Relaxed structures: In8P7As

Biaxial strain was applied to In8P7As in the (001) plane. Positive strain is tensile. The atoms and the rest of the lattice relaxed, so that the only stress is the imposed one.

In8P7As (Fmm2), -1% biaxial strain in the (001) plane, relaxed in PBEsol (Quantum ESPRESSO):
{"group": "Fmm2", "cell": {"a": 8.27, "b": 16.538, "c": 11.942}, "sites": [["As", "4a", 0, 0, 0.3748], ["In", "8b", 0.25, 0.25, 0.499], ["In", "8c", 0, 0.1243, 0.7499], ["In", "8c", 0, 0.1287, 0.2481], ["In", "8d", 0.2449, 0, 0.003], ["P", "4a", 0, 0, 0.875], ["P", "8c", 0, 0.2483, 0.8751], ["P", "16e", 0.2497, 0.1259, 0.625]]}

In8P7As (Fmm2), +1% biaxial strain in the (001) plane, relaxed in PBEsol (Quantum ESPRESSO):
{"group": "Fmm2", "cell": {"a": 8.437, "b": 16.872, "c": 11.679}, "sites": [["As", "4a", 0, 0, 0.6252], ["In", "8b", 0.25, 0.25, 0.001], ["In", "8c", 0, 0.1244, 0.2502], ["In", "8c", 0, 0.1287, 0.7519], ["In", "8d", 0.2448, 0, 0.997], ["P", "4a", 0, 0, 0.1251], ["P", "8c", 0, 0.2483, 0.1248], ["P", "16e", 0.2498, 0.1259, 0.375]]}

In8P7As (Fmm2), +2% biaxial strain in the (001) plane, relaxed in PBEsol (Quantum ESPRESSO):
{"group": "Fmm2", "cell": {"a": 8.521, "b": 17.039, "c": 11.543}, "sites": [["As", "4a", 0, 0, 0.3749], ["In", "8b", 0.25, 0.25, 0.4991], ["In", "8c", 0, 0.1244, 0.7497], ["In", "8c", 0, 0.1287, 0.2482], ["In", "8d", 0.2448, 0, 0.003], ["P", "4a", 0, 0, 0.8748], ["P", "8c", 0, 0.2483, 0.8752], ["P", "16e", 0.2499, 0.1259, 0.625]]}

In8P7As (Fmm2), +2% biaxial strain in the (001) plane, other dimensions held, relaxed in PBEsol (Quantum ESPRESSO):
{"group": "Fmm2", "cell": {"a": 8.521, "b": 17.039, "c": 11.812}, "sites": [["As", "4a", 0, 0, 0.3749], ["In", "8b", 0.25, 0.25, 0.4991], ["In", "8c", 0, 0.1244, 0.7498], ["In", "8c", 0, 0.1287, 0.2481], ["In", "8d", 0.2449, 0, 0.0029], ["P", "4a", 0, 0, 0.8749], ["P", "8c", 0, 0.2484, 0.8751], ["P", "16e", 0.2499, 0.1259, 0.625]]}
